Relaxed structures: Mn3Fe7Pt2Pd2

In Mn3Fe7Pt2Pd2, every Pt atom was replaced by Co or Ni. Each began in the structure of Mn3Fe7Pt2Pd2, and the atoms and the lattice relaxed within its symmetry.

Mn3Fe7Co2Pd2 (P4mm), held on the lattice of Mn3Fe7Pt2Pd2, spin-polarized, relaxed in PBEsol (doubtful: the cells may be in different spin or electronic states, so their differences needn't come from the stated change):
{"group": "P4mm", "cell": {"a": 2.65, "c": 25.126}, "sites": [["Co", "1b", 0.5, 0.5, 0.2161], ["Co", "1b", 0.5, 0.5, 0.6456], ["Fe", "1a", 0, 0, 0.0072], ["Fe", "1a", 0, 0, 0.1529], ["Fe", "1a", 0, 0, 0.279], ["Fe", "1a", 0, 0, 0.4229], ["Fe", "1a", 0, 0, 0.5791], ["Fe", "1a", 0, 0, 0.7071], ["Fe", "1a", 0, 0, 0.8516], ["Mn", "1b", 0.5, 0.5, 0.0816], ["Mn", "1b", 0.5, 0.5, 0.3496], ["Mn", "1b", 0.5, 0.5, 0.7772], ["Pd", "1b", 0.5, 0.5, 0.5006], ["Pd", "1b", 0.5, 0.5, 0.9294]]}
